Relaxed structures: WMoS4

One point defect at a time was put into WMoS4: Mo vacancy; Mo interstitial. The perfect cell has 24 atoms. Its lattice was held, and the atoms relaxed.

A neutral Mo vacancy in WMoS4 (P-6m2), 24-atom cell, spin-polarized, relaxed in PBE+D3(BJ) (GPAW):
{"group": "P-6m2", "cell": {"a": 6.301, "c": 12.096}, "sites": [["Mo", "3k", 0.0052, 0.5026, 0.5], ["S", "2g", 0, 0, 0.1303], ["S", "2i", "2/3", "1/3", 0.3718], ["S", "6n", 0.0001, 0.5, 0.1304], ["S", "6n", 0.1667, 0.3334, 0.3727], ["W", "1e", "2/3", "1/3", 0], ["W", "3j", 0.1667, 0.3333, 0]]}

A neutral Mo interstitial in WMoS4 (P-6m2), 24-atom cell, spin-polarized, relaxed in PBE+D3(BJ) (GPAW):
{"group": "P3m1", "cell": {"a": 6.301, "c": 12.096}, "sites": [["Mo", "1c", "2/3", "1/3", 0.4892], ["Mo", "1c", "2/3", "1/3", 0.7375], ["Mo", "3d", 0.1704, 0.3408, 0.4867], ["S", "1a", 0, 0, 0.1257], ["S", "1a", 0, 0, 0.8604], ["S", "1b", "1/3", "2/3", 0.3549], ["S", "1b", "1/3", "2/3", 0.6185], ["S", "3d", 0.0085, 0.5042, 0.861], ["S", "3d", 0.3237, 0.1619, 0.619], ["S", "3d", 0.336, 0.168, 0.3594], ["S", "3d", 0.501, 0.0019, 0.1218], ["W", "1c", "2/3", "1/3", 0.9914], ["W", "3d", 0.1636, 0.3272, 0.9928]]}
